Relaxed structures: ScInO3

In ScInO3, one In atom in 6 was replaced by Cd or Sn. All runs used one cell of 30 atoms, in which the atoms and the lattice relaxed.

Cd substituting for In in ScInO3 (P63/mmc), 1 in 6, spin-polarized, relaxed in PBEsol (Quantum ESPRESSO):
{"group": "P-31m", "cell": {"a": 5.943, "c": 12.51}, "sites": [["Cd", "1b", 0, 0, 0.5], ["In", "1a", 0, 0, 0], ["In", "2c", "1/3", "2/3", 0], ["In", "2d", "1/3", "2/3", 0.5], ["O", "2e", 0, 0, 0.2492], ["O", "4h", "1/3", "2/3", 0.2469], ["O", "6k", 0, 0.3333, 0.9191], ["O", "6k", 0, 0.3451, 0.5838], ["Sc", "6k", 0, 0.3332, 0.7504]]}

Sn substituting for In in ScInO3 (P63/mmc), 1 in 6, relaxed in PBEsol (Quantum ESPRESSO):
{"group": "P-31m", "cell": {"a": 5.94, "c": 12.56}, "sites": [["In", "1a", 0, 0, 0], ["In", "2c", "1/3", "2/3", 0], ["In", "2d", "1/3", "2/3", 0.5], ["O", "2e", 0, 0, 0.2479], ["O", "4h", "1/3", "2/3", 0.2509], ["O", "6k", 0, 0.3237, 0.5812], ["O", "6k", 0, 0.3337, 0.9184], ["Sc", "6k", 0, 0.333, 0.752], ["Sn", "1b", 0, 0, 0.5]]}
